Computed properties of MnRhPtZn (F-43m)

This crystal was derived from MnCoPtAl (F-43m) by replacing Co by Rh, then replacing Al by Zn.

Method
r2SCAN: meta-GGA DFT (our DFT code), gave the structure
HSE06: hybrid DFT (our DFT code), relaxed for itself
PBEsol: plane-wave DFT (our DFT code), relaxed for itself

Computing times, on virtual CPUs of a shared Intel Xeon server
Method | k-points | One run
r2SCAN (our DFT code) | 10×10×10 | 73 s on 1 CPU
PBEsol (our DFT code) | 10×10×10 | 35 s on 1 CPU
rSCAN (VASP) | 10×10×10 | not given
r2SCAN-L (VASP) | 10×10×10 | not given
HSE06 (our DFT code) | 8×8×8 | 60 s on 6 CPUs
PBEsol+DMFT (w2dynamics) | 18×18×18 | not given
One run is the wall time to compute the 4-atom cell from scratch, at fixed geometry with those k-points, plus any analysis of its bands, orbitals and charges, which differs between methods. DMFT's k-points and times are for primitive cells, which can have fewer atoms, and one run covers its bands and all the iterations of its loop.

r2SCAN tends to overstate a metal's moments. The formation energy's elemental references include antiferromagnetic fcc Mn. HSE06 tends to make a metal's bands too wide and its moments too large, so a GGA is often nearer to measurement. The density of states is a broadened average over interpolated bands, and can be 20% or more from the value at the Fermi level itself. Bulk MnRhPtZn was computed with parallel spins. At its relaxed geometry under PBEsol, one antiparallel start ends within 15 meV per magnetic atom, so the true order is left open.

Structure
The crystal is cubic (F-43m). Its primitive cell in fractional coordinates:
a, b, c = 4.295, 4.295, 4.295 Å; α, β, γ = 60°, 60°, 60°
Zn 0.5 0.5 0.5
Mn 0 0 0
Rh 0.75 0.75 0.75
Pt 0.25 0.25 0.25

Properties
Formation energy (eV/atom): r2SCAN gives −0.592, HSE06 gives −0.702, PBEsol gives −0.365
Spin moment per atom (μB): r2SCAN gives 1.14, HSE06 gives 1.22, PBEsol gives 1.04
Volume per atom (Å³): r2SCAN gives 14.00, HSE06 gives 14.29, PBEsol gives 13.58
Bulk modulus (GPa): HSE06 gives 172, PBEsol gives 204
Density of states at E_F (states/eV per atom): r2SCAN gives 0.35, HSE06 gives 0.22, PBEsol gives 0.53
Shear modulus (GPa): HSE06 gives 80, PBEsol gives 84

It has no band gap in r2SCAN, and the states at the Fermi level are mainly Rh d and Mn d. It has none in HSE06 either. Dynamical mean-field theory (PBEsol+DMFT in w2dynamics; U = 6 eV and J = 0.76 eV on Mn d; U = 4.5 eV and J = 0.67 eV on Rh d) describes the paramagnet at 600 K. Such results depend on U and J. The paramagnet is a bad metal, in which d electrons of Mn scatter too strongly to form quasiparticles, so it has no mass enhancement. It has unscreened d moments of up to 3.9 μB.

Stability
At 0 K, r2SCAN finds no imaginary vibration at the zone centre.